Relaxed structures: Ba3As2Sb

Biaxial strain was applied to Ba3As2Sb in the (10-10) plane. Positive strain is tensile. Indices refer to the conventional cell of the ordered crystal (P-62m). The atoms and the rest of the lattice relaxed, so that the only stress is the imposed one.

Ba3As2Sb (P-62m), relaxed in HSE06 (VASP):
{"group": "P-62m", "cell": {"a": 8.968, "c": 6.632}, "sites": [["As", "4h", "1/3", "2/3", 0.194], ["Ba", "3f", 0, 0.3269, 0], ["Ba", "3g", 0, 0.6354, 0.5], ["Sb", "2e", 0, 0, 0.2865]]}

Ba3As2Sb (P-62m), -1.2% biaxial strain in the (10-10) plane, relaxed in HSE06 (VASP):
{"group": "Amm2", "cell": {"a": 6.553, "b": 15.699, "c": 8.86}, "sites": [["As", "8f", 0.1959, 0.1667, 0.5006], ["Ba", "2a", 0, 0, 0.6704], ["Ba", "2b", 0.5, 0, 0.3654], ["Ba", "4d", 0, 0.1639, 0.1621], ["Ba", "4e", 0.5, 0.1817, 0.8188], ["Sb", "4c", 0.2841, 0, 0]]}

Ba3As2Sb (P-62m), -1.2% biaxial strain in the (10-10) plane, relaxed in PBEsol (GPAW):
{"group": "Amm2", "cell": {"a": 6.476, "b": 15.583, "c": 8.785}, "sites": [["As", "8f", 0.1986, 0.1667, 0.5005], ["Ba", "2a", 0, 0, 0.6708], ["Ba", "2b", 0.5, 0, 0.3661], ["Ba", "4d", 0, 0.1636, 0.1614], ["Ba", "4e", 0.5, 0.1819, 0.819], ["Sb", "4c", 0.2832, 0, 0]]}

Ba3As2Sb (P-62m), -1.2% biaxial strain in the (10-10) plane, relaxed in r2SCAN (VASP):
{"group": "Amm2", "cell": {"a": 6.612, "b": 15.711, "c": 8.864}, "sites": [["As", "8f", 0.1952, 0.1667, 0.5006], ["Ba", "2a", 0, 0, 0.6717], ["Ba", "2b", 0.5, 0, 0.3674], ["Ba", "4d", 0, 0.1632, 0.1612], ["Ba", "4e", 0.5, 0.1826, 0.818], ["Sb", "4c", 0.2866, 0, 0]]}

Ba3As2Sb (P-62m), -2.4% biaxial strain in the (10-10) plane, relaxed in HSE06 (VASP):
{"group": "Amm2", "cell": {"a": 6.473, "b": 15.872, "c": 8.753}, "sites": [["As", "8f", 0.1978, 0.1667, 0.5011], ["Ba", "2a", 0, 0, 0.6672], ["Ba", "2b", 0.5, 0, 0.3664], ["Ba", "4d", 0, 0.1644, 0.1605], ["Ba", "4e", 0.5, 0.1811, 0.8204], ["Sb", "4c", 0.2817, 0, 0]]}

Ba3As2Sb (P-62m), -2.4% biaxial strain in the (10-10) plane, relaxed in PBEsol (GPAW):
{"group": "Amm2", "cell": {"a": 6.397, "b": 15.771, "c": 8.678}, "sites": [["As", "8f", 0.2007, 0.1666, 0.501], ["Ba", "2a", 0, 0, 0.6672], ["Ba", "2b", 0.5, 0, 0.3672], ["Ba", "4d", 0, 0.1642, 0.1596], ["Ba", "4e", 0.5, 0.1811, 0.8211], ["Sb", "4c", 0.2807, 0, 0.0001]]}

Ba3As2Sb (P-62m), -2.4% biaxial strain in the (10-10) plane, relaxed in r2SCAN (VASP):
{"group": "Amm2", "cell": {"a": 6.532, "b": 15.89, "c": 8.756}, "sites": [["As", "8f", 0.197, 0.1667, 0.5011], ["Ba", "2a", 0, 0, 0.6684], ["Ba", "2b", 0.5, 0, 0.3685], ["Ba", "4d", 0, 0.1637, 0.1595], ["Ba", "4e", 0.5, 0.182, 0.8197], ["Sb", "4c", 0.2843, 0, 0]]}

Ba3As2Sb (P-62m), -3.6% biaxial strain in the (10-10) plane, relaxed in HSE06 (VASP):
{"group": "Amm2", "cell": {"a": 6.394, "b": 16.047, "c": 8.645}, "sites": [["As", "8f", 0.1998, 0.1667, 0.5016], ["Ba", "2a", 0, 0, 0.6637], ["Ba", "2b", 0.5, 0, 0.3675], ["Ba", "4d", 0, 0.1649, 0.1588], ["Ba", "4e", 0.5, 0.1804, 0.8224], ["Sb", "4c", 0.2791, 0, 0.0001]]}

Ba3As2Sb (P-62m), -3.6% biaxial strain in the (10-10) plane, relaxed in PBEsol (GPAW):
{"group": "Amm2", "cell": {"a": 6.318, "b": 15.961, "c": 8.572}, "sites": [["As", "8f", 0.2027, 0.1666, 0.5014], ["Ba", "2a", 0, 0, 0.6634], ["Ba", "2b", 0.5, 0, 0.3685], ["Ba", "4d", 0, 0.1648, 0.1577], ["Ba", "4e", 0.5, 0.1803, 0.8235], ["Sb", "4c", 0.2783, 0, 0.0002]]}

Ba3As2Sb (P-62m), -3.6% biaxial strain in the (10-10) plane, relaxed in r2SCAN (VASP):
{"group": "Amm2", "cell": {"a": 6.452, "b": 16.073, "c": 8.649}, "sites": [["As", "8f", 0.1989, 0.1667, 0.5016], ["Ba", "2a", 0, 0, 0.6647], ["Ba", "2b", 0.5, 0, 0.3698], ["Ba", "4d", 0, 0.1642, 0.1577], ["Ba", "4e", 0.5, 0.1813, 0.8218], ["Sb", "4c", 0.2819, 0, 0.0001]]}

Ba3As2Sb (P-62m), -3.6% biaxial strain in the (10-10) plane, other dimensions held, relaxed in HSE06 (VASP):
{"group": "Amm2", "cell": {"a": 6.394, "b": 15.533, "c": 8.645}, "sites": [["As", "8f", 0.1993, 0.1666, 0.5007], ["Ba", "2a", 0, 0, 0.6681], ["Ba", "2b", 0.5, 0, 0.3678], ["Ba", "4d", 0, 0.1641, 0.1605], ["Ba", "4e", 0.5, 0.182, 0.82], ["Sb", "4c", 0.281, 0, 0.0001]]}

Ba3As2Sb (P-62m), -3.6% biaxial strain in the (10-10) plane, other dimensions held, relaxed in PBEsol (GPAW):
{"group": "Amm2", "cell": {"a": 6.318, "b": 15.401, "c": 8.572}, "sites": [["As", "8f", 0.2021, 0.1666, 0.5006], ["Ba", "2a", 0, 0, 0.6684], ["Ba", "2b", 0.5, 0, 0.3683], ["Ba", "4d", 0, 0.1639, 0.1599], ["Ba", "4e", 0.5, 0.182, 0.8205], ["Sb", "4c", 0.2803, 0, 0.0002]]}

Ba3As2Sb (P-62m), -3.6% biaxial strain in the (10-10) plane, other dimensions held, relaxed in r2SCAN (VASP):
{"group": "Amm2", "cell": {"a": 6.452, "b": 15.539, "c": 8.649}, "sites": [["As", "8f", 0.1984, 0.1667, 0.5007], ["Ba", "2a", 0, 0, 0.6695], ["Ba", "2b", 0.5, 0, 0.37], ["Ba", "4d", 0, 0.1633, 0.1596], ["Ba", "4e", 0.5, 0.1829, 0.8192], ["Sb", "4c", 0.2837, 0, 0.0001]]}
